Relaxed structures: Zr5Si2As

In Zr5Si2As, one Zr atom in 20 (4-fold site) was replaced by Nb or W. All runs used one cell of 32 atoms, in which the atoms and the lattice relaxed.

Zr5Si2As (Fmmm), relaxed in r2SCAN:
{"group": "Fmmm", "cell": {"a": 9.85, "b": 9.857, "c": 12.605}, "sites": [["As", "8f", 0.25, 0.25, 0.25], ["Si", "8g", 0.1283, 0, 0], ["Si", "8h", 0, 0.1284, 0.5], ["Zr", "8e", 0.25, 0.25, 0], ["Zr", "16m", 0, 0.1654, 0.1464], ["Zr", "16n", 0.1656, 0, 0.3536]]}

Zr5Si2As (Fmmm), relaxed in PBEsol:
{"group": "Fmmm", "cell": {"a": 9.774, "b": 9.781, "c": 12.444}, "sites": [["As", "8f", 0.25, 0.25, 0.25], ["Si", "8g", 0.1286, 0, 0], ["Si", "8h", 0, 0.1287, 0.5], ["Zr", "8e", 0.25, 0.25, 0], ["Zr", "16m", 0, 0.1654, 0.1471], ["Zr", "16n", 0.1657, 0, 0.353]]}

Zr5Si2As (Fmmm), relaxed in r2SCAN+SOC:
{"group": "Fmmm", "cell": {"a": 9.85, "b": 9.857, "c": 12.604}, "sites": [["As", "8f", 0.25, 0.25, 0.25], ["Si", "8g", 0.1283, 0, 0], ["Si", "8h", 0, 0.1284, 0.5], ["Zr", "8e", 0.25, 0.25, 0], ["Zr", "16m", 0, 0.1654, 0.1464], ["Zr", "16n", 0.1656, 0, 0.3536]]}

Zr5Si2As (Fmmm), relaxed in HSE06:
{"group": "Fmmm", "cell": {"a": 9.808, "b": 9.814, "c": 12.591}, "sites": [["As", "8f", 0.25, 0.25, 0.25], ["Si", "8g", 0.1291, 0, 0], ["Si", "8h", 0, 0.1292, 0.5], ["Zr", "8e", 0.25, 0.25, 0], ["Zr", "16m", 0, 0.1652, 0.1466], ["Zr", "16n", 0.1655, 0, 0.3535]]}

Zr5Si2As (Fmmm), relaxed in HISS:
{"group": "Fmmm", "cell": {"a": 9.778, "b": 9.781, "c": 12.642}, "sites": [["As", "8f", 0.25, 0.25, 0.25], ["Si", "8g", 0.1292, 0, 0], ["Si", "8h", 0, 0.1292, 0.5], ["Zr", "8e", 0.25, 0.25, 0], ["Zr", "16m", 0, 0.1652, 0.1464], ["Zr", "16n", 0.1655, 0, 0.3537]]}

Nb substituting for Zr (4-fold site) in Zr5Si2As (Fmmm), 1 in 20, relaxed in r2SCAN:
{"group": "C2/m", "cell": {"a": 9.793, "b": 12.688, "c": 9.787, "beta": 90.0}, "sites": [["As", "4g", 0, 0.2522, 0], ["As", "4h", 0, 0.25, 0.5], ["Nb", "2a", 0, 0, 0], ["Si", "4i", 0.1205, 0, 0.247], ["Si", "4i", 0.1223, 0.5, 0.7509], ["Si", "4i", 0.2473, 0, 0.8795], ["Si", "4i", 0.2494, 0, 0.6224], ["Zr", "2b", 0, 0.5, 0], ["Zr", "2c", 0, 0, 0.5], ["Zr", "2d", 0, 0.5, 0.5], ["Zr", "8j", 0.0827, 0.1454, 0.7534], ["Zr", "8j", 0.0849, 0.3541, 0.2493], ["Zr", "8j", 0.2466, 0.1456, 0.0827], ["Zr", "8j", 0.2493, 0.1457, 0.4155]]}

Nb substituting for Zr (4-fold site) in Zr5Si2As (Fmmm), 1 in 20, relaxed in PBEsol:
{"group": "C2/m", "cell": {"a": 9.72, "b": 12.515, "c": 9.716, "beta": 90.0}, "sites": [["As", "4g", 0, 0.2511, 0], ["As", "4h", 0, 0.2501, 0.5], ["Nb", "2a", 0, 0, 0], ["Si", "4i", 0.1201, 0, 0.2468], ["Si", "4i", 0.1217, 0.5, 0.7508], ["Si", "4i", 0.2472, 0, 0.88], ["Si", "4i", 0.2495, 0, 0.6219], ["Zr", "2b", 0, 0.5, 0], ["Zr", "2c", 0, 0, 0.5], ["Zr", "2d", 0, 0.5, 0.5], ["Zr", "8j", 0.0831, 0.1462, 0.7528], ["Zr", "8j", 0.0851, 0.3532, 0.2494], ["Zr", "8j", 0.2473, 0.1464, 0.083], ["Zr", "8j", 0.2494, 0.1465, 0.4154]]}

Nb substituting for Zr (4-fold site) in Zr5Si2As (Fmmm), 1 in 20, relaxed in HSE06:
{"group": "C2/m", "cell": {"a": 9.745, "b": 12.69, "c": 9.74, "beta": 90.0}, "sites": [["As", "4g", 0, 0.252, 0], ["As", "4h", 0, 0.2501, 0.5], ["Nb", "2a", 0, 0, 0], ["Si", "4i", 0.12, 0, 0.247], ["Si", "4i", 0.1215, 0.5, 0.7508], ["Si", "4i", 0.2473, 0, 0.8802], ["Si", "4i", 0.2495, 0, 0.6217], ["Zr", "2b", 0, 0.5, 0], ["Zr", "2c", 0, 0, 0.5], ["Zr", "2d", 0, 0.5, 0.5], ["Zr", "8j", 0.0825, 0.1452, 0.7535], ["Zr", "8j", 0.085, 0.3542, 0.2493], ["Zr", "8j", 0.2465, 0.1455, 0.0826], ["Zr", "8j", 0.2493, 0.1455, 0.4157]]}

Nb substituting for Zr (4-fold site) in Zr5Si2As (Fmmm), 1 in 20, relaxed in HISS:
{"group": "C2/m", "cell": {"a": 9.716, "b": 12.724, "c": 9.713, "beta": 90.01}, "sites": [["As", "4g", 0, 0.2521, 0], ["As", "4h", 0, 0.2502, 0.5], ["Nb", "2a", 0, 0, 0], ["Si", "4i", 0.12, 0, 0.2471], ["Si", "4i", 0.1215, 0.5, 0.7506], ["Si", "4i", 0.2472, 0, 0.8802], ["Si", "4i", 0.2495, 0, 0.6216], ["Zr", "2b", 0, 0.5, 0], ["Zr", "2c", 0, 0, 0.5], ["Zr", "2d", 0, 0.5, 0.5], ["Zr", "8j", 0.0825, 0.1449, 0.7536], ["Zr", "8j", 0.085, 0.3544, 0.2493], ["Zr", "8j", 0.2464, 0.1453, 0.0827], ["Zr", "8j", 0.2493, 0.1454, 0.4157]]}

W substituting for Zr (4-fold site) in Zr5Si2As (Fmmm), 1 in 20, relaxed in r2SCAN:
{"group": "C2/m", "cell": {"a": 9.723, "b": 12.805, "c": 9.721, "beta": 90.01}, "sites": [["As", "4g", 0, 0.2603, 0], ["As", "4h", 0, 0.2505, 0.5], ["Si", "4i", 0.1183, 0, 0.7556], ["Si", "4i", 0.1235, 0.5, 0.2484], ["Si", "4i", 0.244, 0, 0.1188], ["Si", "4i", 0.2481, 0, 0.3769], ["W", "2a", 0, 0, 0], ["Zr", "2b", 0, 0.5, 0], ["Zr", "2c", 0, 0, 0.5], ["Zr", "2d", 0, 0.5, 0.5], ["Zr", "8j", 0.0815, 0.1458, 0.243], ["Zr", "8j", 0.0854, 0.3551, 0.7506], ["Zr", "8j", 0.2429, 0.1455, 0.9183], ["Zr", "8j", 0.2486, 0.1451, 0.5848]]}

W substituting for Zr (4-fold site) in Zr5Si2As (Fmmm), 1 in 20, relaxed in PBEsol:
{"group": "C2/m", "cell": {"a": 9.655, "b": 12.626, "c": 9.654, "beta": 90.01}, "sites": [["As", "4g", 0, 0.2585, 0], ["As", "4h", 0, 0.2503, 0.5], ["Si", "4i", 0.1181, 0, 0.7557], ["Si", "4i", 0.1228, 0.5, 0.2485], ["Si", "4i", 0.2443, 0, 0.1184], ["Si", "4i", 0.2484, 0, 0.3774], ["W", "2a", 0, 0, 0], ["Zr", "2b", 0, 0.5, 0], ["Zr", "2c", 0, 0, 0.5], ["Zr", "2d", 0, 0.5, 0.5], ["Zr", "8j", 0.0821, 0.1465, 0.2439], ["Zr", "8j", 0.0854, 0.354, 0.7507], ["Zr", "8j", 0.2439, 0.1463, 0.9179], ["Zr", "8j", 0.2488, 0.146, 0.5849]]}

W substituting for Zr (4-fold site) in Zr5Si2As (Fmmm), 1 in 20, relaxed in r2SCAN+SOC:
{"group": "C2/m", "cell": {"a": 9.722, "b": 12.803, "c": 9.721, "beta": 90.01}, "sites": [["As", "4g", 0, 0.2604, 0], ["As", "4h", 0, 0.2506, 0.5], ["Si", "4i", 0.1182, 0, 0.7557], ["Si", "4i", 0.1235, 0.5, 0.2484], ["Si", "4i", 0.2439, 0, 0.1187], ["Si", "4i", 0.2481, 0, 0.3769], ["W", "2a", 0, 0, 0], ["Zr", "2b", 0, 0.5, 0], ["Zr", "2c", 0, 0, 0.5], ["Zr", "2d", 0, 0.5, 0.5], ["Zr", "8j", 0.0816, 0.1458, 0.243], ["Zr", "8j", 0.0855, 0.3551, 0.7507], ["Zr", "8j", 0.2429, 0.1456, 0.9182], ["Zr", "8j", 0.2486, 0.145, 0.5848]]}

W substituting for Zr (4-fold site) in Zr5Si2As (Fmmm), 1 in 20, relaxed in HSE06:
{"group": "C2/m", "cell": {"a": 9.678, "b": 12.799, "c": 9.678, "beta": 90.01}, "sites": [["As", "4g", 0, 0.2602, 0], ["As", "4h", 0, 0.2508, 0.5], ["Si", "4i", 0.1178, 0, 0.7552], ["Si", "4i", 0.1228, 0.5, 0.2487], ["Si", "4i", 0.2441, 0, 0.1183], ["Si", "4i", 0.2482, 0, 0.3777], ["W", "2a", 0, 0, 0], ["Zr", "2b", 0, 0.5, 0], ["Zr", "2c", 0, 0, 0.5], ["Zr", "2d", 0, 0.5, 0.5], ["Zr", "8j", 0.0815, 0.1458, 0.2428], ["Zr", "8j", 0.0854, 0.3551, 0.7507], ["Zr", "8j", 0.2427, 0.1455, 0.9183], ["Zr", "8j", 0.2486, 0.1451, 0.5845]]}

W substituting for Zr (4-fold site) in Zr5Si2As (Fmmm), 1 in 20, relaxed in HISS:
{"group": "C2/m", "cell": {"a": 9.655, "b": 12.803, "c": 9.656, "beta": 90.02}, "sites": [["As", "4g", 0, 0.2604, 0], ["As", "4h", 0, 0.2509, 0.5], ["Si", "4i", 0.1178, 0, 0.755], ["Si", "4i", 0.1228, 0.5, 0.2489], ["Si", "4i", 0.244, 0, 0.1184], ["Si", "4i", 0.2482, 0, 0.3778], ["W", "2a", 0, 0, 0], ["Zr", "2b", 0, 0.5, 0], ["Zr", "2c", 0, 0, 0.5], ["Zr", "2d", 0, 0.5, 0.5], ["Zr", "8j", 0.0815, 0.1458, 0.2426], ["Zr", "8j", 0.0856, 0.355, 0.7508], ["Zr", "8j", 0.2425, 0.1455, 0.9182], ["Zr", "8j", 0.2486, 0.1452, 0.5847]]}
